Tetragonal Rh3CuAl4 from first principles

This crystal was built from Rh3NiAl4 (P4/mmm) by replacing Ni by Cu.

How was it computed?
Structure relaxed by r2SCAN in our DFT code. Relaxed separately: the hybrid HSE06 (our DFT code) and PBEsol (our DFT code).

Computing times, on virtual CPUs of a shared AMD EPYC server
Method | k-points | One run
r2SCAN (our DFT code) | 13×13×3 | 34 s on 1 CPU
PBEsol (our DFT code) | 13×13×3 | 22 s on 1 CPU
LAK (VASP) | 13×13×3 | not given
HSE06 (our DFT code) | 11×11×3 | 38 s on 4 CPUs
PBEsol+DMFT (w2dynamics) | 14×14×4 | not given
One run is the wall time to compute the 8-atom cell from scratch, at fixed geometry with those k-points, plus any analysis of its bands, orbitals and charges, which differs between methods. DMFT's k-points and times are for primitive cells, which can have fewer atoms, and one run covers its bands and all the iterations of its loop.

The resistivity is only the part that phonons cause in a perfect, ordered crystal, by the Boltzmann equation with harmonic phonons and no thermal expansion. In tests, half of 74 compounds measured 1.1 to 2 times r2SCAN's value, or 1.2 to 2.1 times PBEsol's, in part from their defects. A quarter measured more, carbides often several times as much, and a few about a third less than was computed. The mean over directions is the inverse of the mean conductivity, and is near a polycrystal's value. HSE06 tends to make a metal's bands too wide and its moments too large, so a GGA is often nearer to measurement.

Where are the atoms?
The crystal is tetragonal (P4/mmm). Its primitive cell in JSON:
{"lattice_angstrom": [[2.9626, 0.0, 0.0], [0.0, 2.9626, 0.0], [0.0, 0.0, 11.9794]], "species": ["Al", "Al", "Al", "Al", "Cu", "Rh", "Rh", "Rh"], "fractional": [[0.5, 0.5, 0.1237], [0.5, 0.5, 0.8763], [0.5, 0.5, 0.374], [0.5, 0.5, 0.626], [0.0, 0.0, 0.0], [0.0, 0.0, 0.5], [0.0, 0.0, 0.2481], [0.0, 0.0, 0.7519]]}

What does the calculation predict?
Property | r2SCAN | HSE06 | PBEsol
Formation energy (eV/atom) | −0.939 | −1.080 | −0.878
Volume per atom (Å³) | 13.14 | 13.12 | 13.08
Resistivity from phonons at 300 K (mean over directions), in μΩ cm | 5.92 | n/a | 6.20
Bulk modulus (GPa) | n/a | n/a | 188

It has no band gap in r2SCAN. It has none in HSE06 either. Dynamical mean-field theory (PBEsol+DMFT in w2dynamics; U = 4.5 eV and J = 0.67 eV on Rh d) describes the paramagnet at 600 K. Such results depend on U and J. The paramagnet is a Fermi liquid. It has a mass enhancement of 1.1 and no large unscreened d moment.

What is known of its stability?
At 0 K, r2SCAN finds no imaginary vibration in a supercell of 256 atoms.